Relaxed structures: NaNO2

Films of NaNO2 with (010) faces were cut to different thicknesses. Each has the bulk's composition, and bare surfaces. The in-plane lattice was held at the bulk's, and all atoms relaxed.

NaNO2 (Imm2), relaxed in PBEsol (CP2K):
{"group": "Imm2", "cell": {"a": 3.59, "b": 5.429, "c": 5.542}, "sites": [["N", "2a", 0, 0, 0.1237], ["Na", "2a", 0, 0, 0.5901], ["O", "4d", 0, 0.1967, 0.9987]]}

The (010) surface of NaNO2 (Imm2), 5.5 Å film, relaxed in PBE (VASP):
8
Lattice="3.6424 0 0 0 5.609 0 0 0 17.8779" pbc="T T F"
O 1.821 2.914 6.53
N 1.821 2.133 7.498
Na 1.821 5.077 7.793
O 1.821 2.715 8.668
O 0 5.52 9.21
Na 0 2.272 10.085
N 0 4.937 10.38
O 0 0.109 11.348

The (010) surface of NaNO2 (Imm2), 8.2 Å film, relaxed in PBE (VASP):
12
Lattice="3.6424 0 0 0 5.609 0 0 0 20.6154" pbc="T T F"
O 1.821 2.924 6.539
N 1.821 2.143 7.516
Na 1.821 5.088 7.727
O 1.821 2.717 8.678
O 0 5.588 9.24
Na 0 2.314 10.308
N 0 4.892 10.308
O 0 5.588 11.376
O 1.821 2.717 11.937
Na 1.821 5.088 12.888
N 1.821 2.143 13.099
O 1.821 2.924 14.077

The (010) surface of NaNO2 (Imm2), 11.0 Å film, relaxed in PBE (VASP):
16
Lattice="3.6424 0 0 0 5.609 0 0 0 23.3529" pbc="T T F"
O 1.821 2.937 6.527
N 1.821 2.149 7.496
Na 1.821 5.095 7.743
O 1.821 2.718 8.664
O 0 5.584 9.232
Na 0 2.311 10.231
N 0 4.897 10.316
O 0 5.595 11.371
O 1.821 2.791 11.982
N 1.821 2.093 13.037
Na 1.821 5.115 13.122
O 1.821 2.78 14.121
O 0 5.522 14.689
Na 0 2.29 15.61
N 0 4.954 15.857
O 0 0.132 16.826

The (010) surface of NaNO2 (Imm2), 13.7 Å film, relaxed in PBE (VASP):
20
Lattice="3.6424 0 0 0 5.609 0 0 0 26.0904" pbc="T T F"
O 1.821 2.944 6.529
N 1.821 2.156 7.499
Na 1.821 5.103 7.733
O 1.821 2.723 8.667
O 0 5.591 9.227
Na 0 2.315 10.25
N 0 4.898 10.305
O 0 5.592 11.366
O 1.821 2.783 11.974
N 1.821 2.094 13.045
Na 1.821 5.107 13.045
O 1.821 2.783 14.116
O 0 5.592 14.725
Na 0 2.315 15.841
N 0 4.898 15.786
O 0 5.591 16.863
O 1.821 2.723 17.424
Na 1.821 5.103 18.358
N 1.821 2.156 18.591
O 1.821 2.944 19.561
